Sc6Zr2O (C2/m)

The starting structure is a calculated one from the Alexandria database (agm005759621).

Method
We optimised the atoms and lattice with plane-wave r2SCAN in our DFT code, keeping the symmetry. We then ran the hybrid HSE06 (our DFT code) on the result. For comparison we relaxed it with PBEsol (our DFT code) and the machine-learned potential SevenNet-0.

Computing times, on virtual CPUs of a shared AMD EPYC server
Method | k-points | One run
r2SCAN (our DFT code) | 10×10×3 | 1.9 min on 1 CPU
r2SCAN (VASP) | 10×10×3 | not given
PBEsol (our DFT code) | 10×10×3 | 67 s on 1 CPU
r2SCAN (our DFT code, second run) | 10×10×3 | 71 s on 1 CPU
TM (VASP) | 10×10×3 | not given
HSE06 (our DFT code) | 10×10×3 | 71 s on 8 CPUs
SevenNet-0 | n/a | under 1 s on 1 CPU
One run is the wall time to compute the 9-atom cell from scratch, at fixed geometry with those k-points, plus any analysis of its bands, orbitals and charges, which differs between methods.

HSE06 tends to make a metal's bands too wide and its moments too large, so a GGA is often nearer to measurement. The density of states is a broadened average over interpolated bands, and can be 20% or more from the value at the Fermi level itself. A review of the runs doubts the density of states from r2SCAN (our DFT code, second run), as this method may have relaxed the cell to another structure than the given one.

Properties
Property | Method and value
Formation energy (eV/atom) | r2SCAN gives −0.681, PBEsol gives −0.654, SevenNet-0 gives −0.617
Volume per atom (Å³) | r2SCAN gives 21.31, PBEsol gives 20.38, SevenNet-0 gives 21.53
Bulk modulus (GPa) | PBEsol gives 73
Density of states at E_F (states/eV per atom) | r2SCAN gives 1.40, HSE06 gives 1.03, PBEsol gives 1.40
Shear modulus (GPa) | PBEsol gives 29
Debye temperature from elasticity (K) | PBEsol gives 318
Highest phonon at Γ (cm⁻¹) | PBEsol gives 456, SevenNet-0 gives 586

It has no band gap in r2SCAN, and the states at the Fermi level are mainly Sc d and Zr d. It has none in HSE06 either.

Stability
At 0 K, PBEsol finds no imaginary vibration at the zone centre, though SevenNet-0 finds almost no stiffness against one strain.

Structure
data_Sc6Zr2O
_symmetry_space_group_name_H-M 'C2/m'
_symmetry_Int_Tables_number 12
_cell_length_a 11.743
_cell_length_b 3.219
_cell_length_c 10.15
_cell_angle_alpha 90
_cell_angle_beta 90.4
_cell_angle_gamma 90
loop_
_atom_site_label
_atom_site_fract_x
_atom_site_fract_y
_atom_site_fract_z
O1 0 0 0
Sc1 0.1699 0 0.1244
Sc2 0.5616 0 0.3771
Sc3 0.4359 0 0.125
Zr1 0.1778 0 0.6192